Triclinic Cu2ZnSnSe2Te2 from first principles

Cu2ZnSnSe2Te2 was derived from Cu2ZnSnSe2Te2 (C2) by rearranging the Cu and Sn atoms into a pattern of space group P1.

Method
VASP relaxed the cell in PBEsol, with PBE PAW potentials (Cu, Zn, Se, Sn_d, Te), a 500 eV cutoff, Gaussian smearing of 0.1 eV. A copy was also relaxed with the machine-learned potential PET-OMat-S.

Computing times, on virtual CPUs of a shared Intel Xeon server
Method | k-points | One run
PBEsol (VASP) | 5×5×4 | 4.8 min on 12 CPUs
r2SCAN (VASP) | 5×5×4 | 8.9 min on 16 CPUs
PET-OMat-S | n/a | under 1 s on 1 CPU
One run is the wall time to compute the 16-atom cell from scratch, at fixed geometry with those k-points, plus any analysis of its bands, orbitals and charges, which differs between methods.

The density of states is a broadened average over interpolated bands, and can be 20% or more from the value at the Fermi level itself.

Properties
Property | Method and value
Formation energy (eV/atom) | PBEsol gives −0.213, PET-OMat-S gives −0.257
Volume per atom (Å³) | PBEsol gives 25.34, PET-OMat-S gives 26.67
Bulk modulus (GPa) | PET-OMat-S gives 48
Density of states within 0.4 eV of E_F (states/eV per atom) | PBEsol gives 0.33

It has no band gap in PBEsol.

Stability
At 0 K, PET-OMat-S finds no imaginary vibration at the zone centre. In PBEsol another ordering, of space group P1, lies 51 meV/atom lower.

Structure
The crystal is triclinic (P1). Its primitive cell in POSCAR format:
Cu2ZnSnSe2Te2
1.0
2.9365 -2.9186 5.8655
-2.9393 2.9432 5.8567
-5.8996 -5.8855 -0.0334
Cu Sn Zn Se Te
4 2 2 4 4
Direct
0.761 0.7531 0.9946
0.2687 0.2136 0.4822
0.2442 0.2528 0.0195
0.7756 0.2252 0.2556
0.721 0.7796 0.4966
0.2418 0.7516 0.7735
0.2391 0.7843 0.2279
0.7406 0.2376 0.752
0.1111 0.608 0.0203
0.6161 0.1646 0.4914
0.6388 0.6169 0.7679
0.1242 0.1338 0.2482
0.6186 0.1266 0.0107
0.1411 0.5966 0.4808
0.6264 0.5991 0.2238
0.127 0.1612 0.7503